Computed properties of Au2HgTe2 (Pmmn)

Au2HgTe2 was modelled from In2HgTe2 (P21/m) by replacing In by Au.

PBEsol: plane-wave DFT, gave the structure
HSE06: hybrid DFT, relaxed for itself
PET-OMat-S: machine-learned potential, relaxed for itself
r2SCAN: meta-GGA DFT, relaxed for itself

Computing times, on virtual CPUs of a shared AMD EPYC server
Method | k-points | One run
PBEsol | 6×8×3 | 60 s on 1 CPU
r2SCAN | 6×8×3 | 78 s on 1 CPU
HSE06 | 6×8×3 | 86 s on 8 CPUs
PET-OMat-S | n/a | under 1 s on 1 CPU
One run is the wall time to compute the 10-atom cell from scratch, at fixed geometry with those k-points, plus any analysis of its bands, orbitals and charges, which differs between methods.

A machine-learned potential finds that this structure, once disturbed, distorts and gains at least 50 meV per atom. HSE06 tends to make a metal's bands too wide and its moments too large, so a GGA is often nearer to measurement. The density of states is a broadened average over interpolated bands, and can be 20% or more from the value at the Fermi level itself.

The crystal is orthorhombic (Pmmn). Its primitive cell in extended XYZ format, in Å:
10
Lattice="5.6904 0 0.2118 0 4.047 0 -0.4003 0 10.7546" pbc="T T T"
Au 4.107 3.035 4.474
Au 1.183 1.012 6.492
Au 3.956 3.035 8.531
Au 1.334 1.012 2.435
Te 1.256 3.035 4.522
Te 4.034 1.012 6.445
Te 1.113 3.035 8.376
Te 4.177 1.012 2.59
Hg 1.405 3.035 0.531
Hg 3.885 1.012 10.436

At 0 K, PBEsol finds it unstable against strain.

Property | Method and value
Formation energy (eV/atom) | PBEsol gives 0.003, HSE06 gives 0.031, PET-OMat-S gives −0.020, r2SCAN gives 0.006
Volume per atom (Å³) | PBEsol gives 24.80, HSE06 gives 25.67, PET-OMat-S gives 26.39, r2SCAN gives 25.73
Density of states at E_F (states/eV per atom) | PBEsol gives 0.40, HSE06 gives 0.35, r2SCAN gives 0.40
Highest phonon at Γ (cm⁻¹) | PBEsol gives 148, PET-OMat-S gives 137, r2SCAN gives 144

It has no band gap in PBEsol. It has none in HSE06 either. With 7×10×4 k-points in place of 6×8×3, PBEsol gives a density of states at E_F of 0.44 states/eV per atom. The hybrid HISS in a DFT program has no result, as its relaxation didn't settle in 14 steps.